Relaxed structures: HgSbSe2

In HgSbSe2, every Se atom was replaced by S or Te. Each began in the structure of HgSbSe2, and the atoms and the lattice relaxed within its symmetry.

HgSbS2 (P3m1), held on the lattice of HgSbSe2, relaxed in PBE (Quantum ESPRESSO):
{"group": "P3m1", "cell": {"a": 4.849, "c": 6.919}, "sites": [["Hg", "1c", "2/3", "1/3", 0.4683], ["S", "1b", "1/3", "2/3", 0.3511], ["S", "1c", "2/3", "1/3", 0.9306], ["Sb", "1b", "1/3", "2/3", 0.0001]]}
